In5NSb4 (I-4)

In5NSb4 was built from In5AsSb4 (I-4; itself made from InSb by substitution) by replacing As by N.

Method
r2SCAN: meta-GGA DFT, gave the structure
HSE06: hybrid DFT, relaxed for itself
PBEsol: plane-wave DFT, relaxed for itself
SevenNet-0: machine-learned potential, relaxed for itself

Computing times, on virtual CPUs of a shared AMD EPYC server
Method | k-points | One run
r2SCAN | 5×5×5 | 97 s on 1 CPU
PBEsol | 5×5×5 | 51 s on 1 CPU
r2SCAN+rVV10 | 5×5×5 | 58 s on 1 CPU
HSE06 | 3×3×3 | 60 s on 2 CPUs
SevenNet-0 | n/a | under 1 s on 1 CPU
One run is the wall time to compute the 10-atom cell from scratch, at fixed geometry with those k-points, plus any analysis of its bands, orbitals and charges, which differs between methods. Semilocal runs correct the energies, forces and stresses of HSE06 for a coarse k-mesh, and a single run's time leaves them out.

Structure
The crystal is tetragonal (I-4). Its primitive cell in fractional coordinates:
a, b, c = 7.601, 7.601, 7.601 Å; α, β, γ = 99.7°, 99.7°, 131.52°
N 0 0 0
In 0.8866 0.6355 0.9155
In 0.25 0.75 0.5
In 0.72 0.9711 0.0845
In 0.0289 0.1134 0.7489
In 0.3645 0.28 0.2511
Sb 0.21 0.5997 0.8165
Sb 0.6065 0.79 0.3897
Sb 0.4003 0.2169 0.6103
Sb 0.7831 0.3935 0.1835

Stability
At 0 K, r2SCAN finds no imaginary vibration at the zone centre.

Properties
Property | Method and value
Formation energy (eV/atom) | r2SCAN gives −0.124, HSE06 gives −0.068, PBEsol gives 0.016, SevenNet-0 gives 0.032
Volume per atom (Å³) | r2SCAN gives 29.98, HSE06 gives 29.78, PBEsol gives 29.46, SevenNet-0 gives 31.51
Bulk modulus (GPa) | PBEsol gives 53, SevenNet-0 gives 45
Shear modulus (GPa) | PBEsol gives 22, SevenNet-0 gives 13
Debye temperature from elasticity (K) | PBEsol gives 207, SevenNet-0 gives 160
Highest TO phonon at Γ (cm⁻¹) | r2SCAN gives 458, PBEsol gives 457, SevenNet-0 gives 346

It has no band gap in r2SCAN. It has none in HSE06 either.